Monoclinic CrSeO4 from first principles

CrSeO4 was derived from PdSeO4 (C2/c) by replacing Pd by Cr.

Structure relaxed by PBEsol in the program VASP. Also run on that structure: TPSS (VASP). Relaxed separately: the machine-learned potential SevenNet-l3i5.

Computing times, on virtual CPUs of a shared server
Method | k-points | One run
PBEsol (VASP) | 5×5×4 | 5.4 min on 2 CPUs
TPSS (VASP) | 5×5×4 | 17 min on 4 CPUs
SevenNet-l3i5 | n/a | under 1 s on 1 CPU
One run is the wall time to compute the 12-atom cell from scratch, at fixed geometry with those k-points, plus any analysis of its bands, orbitals and charges, which differs between methods.

The spins were started parallel, and another order may lie lower.

The crystal is monoclinic (C2/c). Its primitive cell in extended XYZ format, in Å:
12
Lattice="4.0724 -2.9447 0.086 4.0724 2.9447 0.086 -1.0584 0 7.7042" pbc="T T T"
O 1.124 -0.443 2.26
O 3.683 1.542 4.539
O 3.403 -1.542 3.337
O 0.595 0.443 6.112
O 6.491 -0.443 1.764
O 2.874 1.542 7.189
O 4.212 -1.542 0.687
O 5.962 0.443 5.616
Se 3.279 2.495 5.864
Se 3.808 -2.495 2.012
Cr 1.507 -1.472 3.895
Cr 2.036 1.472 0.043

Cr has 4 O at 1.97 to 1.98 Å; Se has 4 O at 1.68 Å.

At 0 K, SevenNet-l3i5 finds no imaginary vibration in a supercell of 48 atoms.

Property | Method and value
Band gap (eV) | PBEsol gives 0.52, TPSS gives 0.81
Formation energy (eV/atom) | PBEsol gives −0.912
Spin moment per atom (μB) | PBEsol gives 0.67, TPSS gives 0.67
Volume per atom (Å³) | PBEsol gives 15.44, SevenNet-l3i5 gives 16.70
Bulk modulus (GPa) | SevenNet-l3i5 gives 14
Harmonic-mean electron mass (m_e) | PBEsol gives 0.732

In PBEsol the valence edge is mainly Cr d. Local-orbital revPBE in the program SIESTA disagrees on the band gap, giving 0.20 eV.